Relaxed structures: MnFe2Co2

In MnFe2Co2, one Co atom in 14 (next to 3 Co, 5 Fe and 4 Mn) was replaced by Cu, Ir or Au. All runs used one cell of 35 atoms, in which the atoms and the lattice relaxed.

MnFe2Co2 (Imm2), spin-polarized, relaxed in PBEsol (doubtful):
{"group": "Imm2", "cell": {"a": 2.427, "b": 3.45, "c": 12.167}, "sites": [["Co", "2a", 0, 0, 0.7996], ["Co", "2a", 0, 0, 0.9997], ["Fe", "2a", 0, 0, 0.4009], ["Fe", "2a", 0, 0, 0.6008], ["Mn", "2a", 0, 0, 0.199]]}

Ir substituting for Co (next to 3 Co, 5 Fe and 4 Mn) in MnFe2Co2 (Imm2), 1 in 14, spin-polarized, relaxed in PBEsol (doubtful):
35
Lattice="2.4458 -6.9498 0 3.668 1.7372 -6.1543 3.668 1.7372 6.1543" pbc="T T T"
Fe 4.891 -3.475 -4.911
Fe 4.888 0.001 -4.92
Co 3.653 -1.733 -3.674
Co 6.069 -1.731 -3.676
Co 3.683 1.733 -3.674
Mn 4.891 -3.475 -2.475
Mn 2.443 -0.002 -2.456
Mn 4.893 0.002 -2.456
Mn 7.312 -3.502 -2.427
Fe 3.668 -5.214 -1.249
Fe 6.095 -5.22 -1.248
Fe 3.687 -1.73 -1.248
Fe 6.114 -1.736 -1.249
Fe 6.101 1.744 -1.239
Co 2.45 -3.47 0.001
Co 4.891 -3.475 -0.043
Co 7.332 -3.481 0.001
Co 2.44 -0.003 -0.016
Co 4.896 0.002 -0.016
Co 7.342 0.012 0.002
Co 7.33 3.462 0.002
Fe 3.645 -5.247 1.191
Fe 3.652 -1.697 1.194
Fe 6.137 -1.703 1.191
Fe 3.684 1.697 1.194
Fe 6.116 1.735 1.235
Ir 4.891 -3.475 2.461
Co 7.381 -3.483 2.478
Co 2.448 -0.003 2.476
Co 4.888 0.002 2.476
Mn 3.647 -1.706 3.728
Mn 6.138 -1.711 3.728
Mn 3.689 1.706 3.728
Fe 4.903 -0.007 4.915
Fe 4.891 -3.475 4.974
